Relaxed structures: SrNiCuSi

In SrNiCuSi, every Sr atom was replaced by Ca, Ba or La. Each began in the structure of SrNiCuSi, and the atoms and the lattice relaxed within its symmetry.

CaNiCuSi (P-6m2), relaxed in PBEsol:
{"group": "P-6m2", "cell": {"a": 4.003, "c": 9.748}, "sites": [["Ca", "1a", 0, 0, 0], ["Ca", "1d", "1/3", "2/3", 0.5], ["Cu", "2h", "1/3", "2/3", 0.2047], ["Ni", "2g", 0, 0, 0.2857], ["Si", "2i", "2/3", "1/3", 0.2619]]}

BaNiCuSi (P-6m2), relaxed in PBEsol:
{"group": "P-6m2", "cell": {"a": 4.073, "c": 11.065}, "sites": [["Ba", "1a", 0, 0, 0], ["Ba", "1d", "1/3", "2/3", 0.5], ["Cu", "2h", "1/3", "2/3", 0.217], ["Ni", "2g", 0, 0, 0.2772], ["Si", "2i", "2/3", "1/3", 0.2573]]}

LaNiCuSi (P-6m2), relaxed in PBEsol:
{"group": "P-6m2", "cell": {"a": 4.045, "c": 9.941}, "sites": [["Cu", "2h", "1/3", "2/3", 0.2012], ["La", "1a", 0, 0, 0], ["La", "1d", "1/3", "2/3", 0.5], ["Ni", "2g", 0, 0, 0.2846], ["Si", "2i", "2/3", "1/3", 0.2656]]}

LaNiCuSi (P-6m2), held on the lattice of SrNiCuSi, relaxed in r2SCAN:
{"group": "P-6m2", "cell": {"a": 4.067, "c": 10.542}, "sites": [["Cu", "2h", "1/3", "2/3", 0.2056], ["La", "1a", 0, 0, 0], ["La", "1d", "1/3", "2/3", 0.5], ["Ni", "2g", 0, 0, 0.2808], ["Si", "2i", "2/3", "1/3", 0.269]]}

LaNiCuSi (P-6m2), held on the lattice of SrNiCuSi, relaxed in PBEsol:
{"group": "P-6m2", "cell": {"a": 4.046, "c": 10.432}, "sites": [["Cu", "2h", "1/3", "2/3", 0.2048], ["La", "1a", 0, 0, 0], ["La", "1d", "1/3", "2/3", 0.5], ["Ni", "2g", 0, 0, 0.2825], ["Si", "2i", "2/3", "1/3", 0.2683]]}
